Computed properties of NiAg2Mn2O6 (R-3)

NiAg2Mn2O6 was modelled from MgAg2Mn2O6 (R-3) by replacing Mg by Ni.

HSE06: hybrid DFT (VASP), gave the structure
r2SCAN: meta-GGA DFT (VASP), relaxed for itself
PET-OMat-S: machine-learned potential, relaxed for itself
rSCAN: meta-GGA DFT (VASP), at the HSE06 geometry

Computing times, on virtual CPUs of a shared AMD EPYC server
Method | k-points | One run
HSE06 (VASP) | 3×3×3 | not given
r2SCAN (VASP) | 7×7×7 | not given
rSCAN (VASP) | 7×7×7 | not given
HSE12s (VASP) | 3×3×3 | not given
PET-OMat-S | n/a | under 1 s on 1 CPU
PBEsol+DMFT (w2dynamics) | 8×8×8 | 21 min on 8 CPUs
One run is the wall time to compute the 11-atom cell from scratch, at fixed geometry with those k-points, plus any analysis of its bands, orbitals and charges, which differs between methods. Semilocal runs correct the energies, forces and stresses of HSE06 (VASP) and HSE12s (VASP) for a coarse k-mesh, and a single run's time leaves them out. DMFT's k-points and times are for primitive cells, which can have fewer atoms, and one run covers its bands and all the iterations of its loop.

A machine-learned potential finds that this structure, once disturbed, distorts and gains at least 66 meV per atom. The formation energy's elemental references include antiferromagnetic fcc Mn. The HSE06 k-mesh is coarse, which can put its gap about 0.05 eV off. Bulk NiAg2Mn2O6 was computed with parallel spins. At its relaxed geometry under PBEsol, one antiparallel start ends about 20 meV per magnetic atom lower, so the moment, gap and stability given are not the ground state's.

{"space_group": "R-3 (No. 148, hexagonal axes)", "abc_angstrom": [5.006, 5.006, 17.507], "angles": [90, 90, 120], "sites": [["O", "18f", 0.3595, 0.0059, 0.058], ["Ni", "3a", 0, 0, 0], ["Mn", "6c", 0, 0, 0.3363], ["Ag", "6c", 0, 0, 0.1624]]}

Band gap (eV): HSE06 gives 2.48, r2SCAN gives 1.27, rSCAN gives 1.32
Formation energy (eV/atom): HSE06 gives −1.204, r2SCAN gives −1.383
Spin moment per atom (μB): HSE06 gives 0.73, r2SCAN gives 0.73, rSCAN gives 0.73
Volume per atom (Å³): HSE06 gives 11.51, r2SCAN gives 11.38, PET-OMat-S gives 11.90

Dynamical mean-field theory (PBEsol+DMFT in w2dynamics; U = 6.8 eV and J = 0.76 eV on Mn d; U = 8.9 eV and J = 0.93 eV on Ni d; a static U of 8 eV on O p) describes the paramagnet at 600 K. Such results depend on U and J, and a gap is typically 0.6 eV off. The paramagnet is an insulator, whose states are 24% Ni and Mn d just below the gap and 78% just above. It has a gap of about 2.2 eV and unscreened d moments of up to 3.0 μB.

At 0 K, PET-OMat-S finds it unstable against strain.